Computed properties of FeMn3PtNi3 (P-4m2)

FeMn3PtNi3 was modelled from FeCo3PtNi3 (P-4m2; itself made from Ni3Fe by substitution) by replacing Co by Mn.

Method
The geometry is from PBEsol (VASP, 500 eV cutoff) under symmetry constraints. Single-point runs followed with r2SCAN (our DFT code). Values from the machine-learned potential PET-OMat-S and PBE (our DFT code) follow a separate relaxation.

Computing times, on virtual CPUs of a shared Intel Xeon (Granite Rapids) server
Method | k-points | One run
PBEsol (VASP) | 11×11×6 | not given
PBE (our DFT code) | 11×11×6 | 1.7 min on 6 CPUs
r2SCAN (our DFT code) | 11×11×6 | 4 min on 4 CPUs
PET-OMat-S | n/a | under 1 s on 1 CPU
One run is the wall time to compute the 8-atom cell from scratch, at fixed geometry with those k-points, plus any analysis of its bands, orbitals and charges, which differs between methods.

The density of states is a broadened average over interpolated bands, and can be 20% or more from the value at the Fermi level itself. The formation energy's elemental references include antiferromagnetic fcc Mn. The spins were started parallel, and another order may lie lower.

Structure
Tetragonal, P-4m2 (No. 115), with a = 3.600 Å, c = 7.369 Å
Fe 1d (0, 0, 1/2)
Mn 2g (1/2, 0, 0.263), 1b (1/2, 1/2, 0)
Ni 2g (0, 1/2, 0.264), 1c (1/2, 1/2, 1/2)
Pt 1a (0, 0, 0)

Properties
Property | PBEsol | PET-OMat-S | r2SCAN | PBE
Formation energy (eV/atom) | 0.000 | −0.078 | n/a | −0.055
Spin moment per atom (μB) | 1.75 | n/a | 1.99 | 1.87
Volume per atom (Å³) | 11.94 | 12.28 | n/a | 12.66
Bulk modulus (GPa) | n/a | 108 | n/a | n/a
Density of states at E_F (states/eV per atom) | 1.02 | n/a | 0.54 | 0.77

It has no band gap in PBEsol, and the states at the Fermi level are mainly Mn d and Ni d.

Stability
At 0 K, PET-OMat-S finds no imaginary vibration in a supercell of 32 atoms.